Computed properties of WMo2N3 (P63/mmc)

This crystal was derived from WMo2N3 (P-3m1; itself made from MoN by substitution) by rearranging the Mo and W atoms into a pattern of space group P63/mmc.

Method
The geometry is from PBEsol (VASP, 520 eV cutoff) under symmetry constraints. Values from the machine-learned potential PET-OMat-S follow a separate relaxation.

Computing times, on virtual CPUs of a shared server
Method | k-points | One run
PBEsol (VASP) | 14×14×2 | 2.2 min on 2 CPUs
r2SCAN (VASP) | 14×14×2 | 6.6 min on 6 CPUs
PET-OMat-S | n/a | under 1 s on 1 CPU
One run is the wall time to compute the 12-atom cell from scratch, at fixed geometry with those k-points, plus any analysis of its bands, orbitals and charges, which differs between methods.

A machine-learned potential finds that this structure, once disturbed, distorts and gains at least 9 meV per atom. The density of states is a broadened average over interpolated bands, and can be 20% or more from the value at the Fermi level itself.

Structure
The crystal is hexagonal, P63/mmc (No. 194), with a = 2.830 Å, c = 17.056 Å. Its sites are N 4f (1/3, 2/3, 0.0830), 2d (2/3, 1/3, 1/4); Mo 4e (0, 0, 0.1673); W 2a (0, 0, 0).

Stability
At 0 K, PET-OMat-S finds it unstable, with imaginary vibration in a supercell of 48 atoms (down to 86i cm⁻¹).

Properties
Formation energy (eV/atom): PBEsol gives −0.563, PET-OMat-S gives −0.419
Volume per atom (Å³): PBEsol gives 9.86, PET-OMat-S gives 10.10
Bulk modulus (GPa): PET-OMat-S gives 349
Density of states within 0.4 eV of E_F (states/eV per atom): PBEsol gives 0.45

It has no band gap in PBEsol, and the states at the Fermi level are mainly Mo d and W d.